Crystal record: CsTl2VF6 (R-3)

The starting structure is that of KMoTl2F6 (Fm-3m), with Mo replaced by V, and K replaced by Cs.

Method
VASP relaxed the atoms and the lattice in PBE+U, with PBE PAW potentials (F, V_pv, Cs_sv, Tl_d), a 520 eV cutoff, Gaussian smearing of 0.05 eV, U = 3.25 eV on V d and 4×4×4 k-points along the computed cell's own vectors. r2SCAN was run once at that geometry, with no U, from the same starting spins. The spins are collinear and spin–orbit coupling is left out, so no moment has an orbital part. An atom's moment is the part within a sphere round it, so the atoms' moments needn't add up to the cell's. In a test, such moments on V to Ni lay typically 0.2 to 0.4 μB from measured ordered moments. In a test, a search of spin orders like the one below ended with antiparallel spins for three in four known antiferromagnets, and with parallel ones for seven in eight ferromagnets.

Computing times, on virtual CPUs of a shared server
Method | k-points | Work | Runs | Total CPU time
PBE+U (VASP) | 4×4×4 | 1 cell of 20 atoms, relaxed | 35 | 40 h
r2SCAN (VASP) | 4×4×4 | 1 cell of 20 atoms, fixed geometry | 1 | 15 h
A total includes any relaxation, mostly from another method's geometry, and further runs for band edges, spin states, other properties or references, whose cells and meshes can differ.

The PBE+U formation energy is against the pure elements, each relaxed by the same method but with no U on V. It includes the fitted corrections of Wang et al. (2021) that the Materials Project uses: −0.462 eV for each F and −1.700 eV for each V. In a test on known compounds, such values lay typically 0.05 eV per atom from measured enthalpies, and over 0.18 in one case of ten. It doesn't show whether the crystal is stable against other compounds.

Structure
The crystal is trigonal, R-3 (No. 148, hexagonal axes), with a = 6.231 Å, c = 40.644 Å. These and the sites are of the conventional cell, and the computed one has 20 atoms.

Element | Site | Position | Spin moment in PBE+U (μB) | Spin moment in r2SCAN (μB)
F | 18f | 0.0273, 0.5342, 0.1395 | 0.00 | 0.01
F | 18f | 0.3064, 0.1376, 0.0272 | 0.00 | −0.01
V | 3a | 0, 0, 0 | 1.89 | −1.85
Cs | 6c | 0, 0, 0.2500 | 0.00 | 0.00
Tl | 6c | 0, 0, 0.1462 | 0.00 | 0.00
Tl | 6c | 0, 0, 0.3537 | 0.00 | 0.00
V | 3b | 0, 0, 1/2 | −1.89 | 1.85

Results
Net spin moment of the 20-atom cell: PBE+U gives 0.00 μB, r2SCAN gives 0.01 μB
Formation energy: PBE+U gives −2.751 eV/atom
Volume: PBE+U gives 22.78 Å³ per atom

In PBE+U the state given has antiparallel spins that cancel, and a gap at the computed k-points. Its spins started with sizes of 3 μB on V. The cell was doubled to hold this order. The crystal was first relaxed from a start with parallel spins, and two other patterns of signs were then tried at that geometry. The lower lay 841 meV per atom of V below the first state, so it was relaxed in its turn and was taken further. The first had parallel spins, with a net moment of 4.00 μB for this cell. An order that wasn't tried may lie lower. While the symmetry was kept, the lowest of these states had partly filled d levels and no gap. So it was relaxed again with no symmetry, which lets the d orbitals fill otherwise. That lowered it by 33 meV per atom, and gave the structure and values here. The orders weren't compared again. Any distortions of under 0.02 Å were then averaged out. The crystal started in the space group Fm-3m and ended in R-3. That change may belong to this one state at 0 K, and need not be seen in a sample.